Relaxed structures: VTiCN

In VTiCN, one Ti atom in 7 was replaced by Fe, Nb or Hf. All runs used one cell of 28 atoms, in which the atoms and the lattice relaxed.

Fe substituting for Ti in VTiCN (R3m), 1 in 7, spin-polarized, relaxed in PBEsol (Quantum ESPRESSO):
{"group": "R3", "cell": {"a": 7.763, "c": 14.502}, "sites": [["C", "3a", 0, 0, 0.3204], ["C", "9b", 0.0484, 0.809, 0.9853], ["C", "9b", 0.1425, 0.4292, 0.3199], ["Fe", "3a", 0, 0, 0.0513], ["N", "3a", 0, 0, 0.8237], ["N", "9b", 0.0478, 0.8098, 0.4905], ["N", "9b", 0.144, 0.4323, 0.8241], ["Ti", "9b", 0.0518, 0.8092, 0.739], ["Ti", "9b", 0.1423, 0.4261, 0.0706], ["V", "3a", 0, 0, 0.5741], ["V", "9b", 0.055, 0.8191, 0.2389], ["V", "9b", 0.1488, 0.4323, 0.5751]]}

Nb substituting for Ti in VTiCN (R3m), 1 in 7, relaxed in PBEsol (Quantum ESPRESSO):
{"group": "R3", "cell": {"a": 7.823, "c": 14.525}, "sites": [["C", "3a", 0, 0, 0.0324], ["C", "9b", 0.0488, 0.806, 0.6987], ["C", "9b", 0.1426, 0.4288, 0.0335], ["N", "3a", 0, 0, 0.5372], ["N", "9b", 0.0474, 0.8099, 0.2038], ["N", "9b", 0.1399, 0.425, 0.5382], ["Nb", "3a", 0, 0, 0.782], ["Ti", "9b", 0.0466, 0.8109, 0.4512], ["Ti", "9b", 0.1437, 0.4308, 0.7843], ["V", "3a", 0, 0, 0.288], ["V", "9b", 0.0493, 0.8077, 0.9559], ["V", "9b", 0.1426, 0.4265, 0.2879]]}

Hf substituting for Ti in VTiCN (R3m), 1 in 7, relaxed in PBEsol (Quantum ESPRESSO):
{"group": "R3", "cell": {"a": 7.842, "c": 14.575}, "sites": [["C", "3a", 0, 0, 0.0319], ["C", "9b", 0.0494, 0.8053, 0.6981], ["C", "9b", 0.1423, 0.4288, 0.0336], ["Hf", "3a", 0, 0, 0.7874], ["N", "3a", 0, 0, 0.5376], ["N", "9b", 0.0466, 0.8094, 0.2037], ["N", "9b", 0.1376, 0.4207, 0.5389], ["Ti", "9b", 0.0451, 0.8112, 0.4505], ["Ti", "9b", 0.1452, 0.4326, 0.7842], ["V", "3a", 0, 0, 0.2877], ["V", "9b", 0.0516, 0.8083, 0.9559], ["V", "9b", 0.1396, 0.423, 0.2868]]}
